Orthorhombic AlTiZnGa from first principles

AlTiZnGa was derived from MgTiZnGa (Pmmm) by replacing Mg by Al.

Method
Our DFT code relaxed the cell in r2SCAN, with our DFT code's soft PAW datasets, plane waves to 500 eV, Gaussian smearing of 0.1 eV. A copy was also relaxed with the hybrid HSE06 (our DFT code).

Computing times, on virtual CPUs of a shared AMD EPYC server
Method | k-points | One run
r2SCAN (our DFT code) | 11×10×10 | 43 s on 1 CPU
r2SCAN+D3(BJ)-ATM (our DFT code) | 11×10×10 | 26 s on 1 CPU
mBEEF (VASP) | 11×10×10 | not given
HSE06 (our DFT code) | 9×8×8 | 66 s on 2 CPUs
HSEsol (our DFT code) | 9×8×8 | 49 s on 2 CPUs
PBEsol+DMFT (w2dynamics) | 10×10×10 | not given
One run is the wall time to compute the 4-atom cell from scratch, at fixed geometry with those k-points, plus any analysis of its bands, orbitals and charges, which differs between methods. DMFT's k-points and times are for primitive cells, which can have fewer atoms, and one run covers its bands and all the iterations of its loop.

The plasma energy is the unscreened one, from the bands' slopes on the Fermi surface, which was sampled on a fine grid of its own, and not on the k-mesh. It is not the plasmon's energy, which is shifted by transitions between bands. Among metals that have been measured, Drude fits to optical data mostly come within 10% of such values for simple and noble metals. They are up to about 40% lower for transition metals and their compounds, and lower still for strongly correlated ones. The mean over directions is a root mean square. The resistivity is only the part that phonons cause in a perfect, ordered crystal, by the Boltzmann equation with harmonic phonons and no thermal expansion. In tests, half of 74 compounds measured 1.1 to 2 times r2SCAN's value, or 1.2 to 2.1 times PBEsol's, in part from their defects. A quarter measured more, carbides often several times as much, and a few about a third less than was computed. The mean over directions is the inverse of the mean conductivity, and is near a polycrystal's value. HSE06 tends to make a metal's bands too wide and its moments too large, so a GGA is often nearer to measurement.

Structure
The crystal is orthorhombic (Pmmm). Its primitive cell in POSCAR format:
AlTiZnGa
1.0
3.907 0 0
0 3.8632 0
0 0 3.9454
Al Ti Zn Ga
1 1 1 1
Direct
0 0 0
0 0.5 0.5
0.5 0.5 0
0.5 0 0.5

Stability
At 0 K, r2SCAN finds no imaginary vibration in a supercell of 144 atoms.

Properties
Property | Method and value
Formation energy (eV/atom) | r2SCAN gives −0.429, HSE06 gives −0.421
Volume per atom (Å³) | r2SCAN gives 14.89, HSE06 gives 15.04
Resistivity from phonons at 300 K (mean over directions), in μΩ cm | r2SCAN gives 7.2
Drude plasma energy (mean over directions), in eV | r2SCAN gives 5.18

It has no band gap in r2SCAN, and the states at the Fermi level are mainly Ti d. It has none in HSE06 or HSEsol either. Local-orbital optB88-vdW in the program CP2K has no result, as it failed a test of convergence. Dynamical mean-field theory (PBEsol+DMFT in w2dynamics; U = 3.7 eV and J = 0.57 eV on Ti d) describes the paramagnet at 600 K. Such results depend on U and J. The paramagnet is a Fermi liquid. It has a mass enhancement of 1.1 and no large unscreened d moment.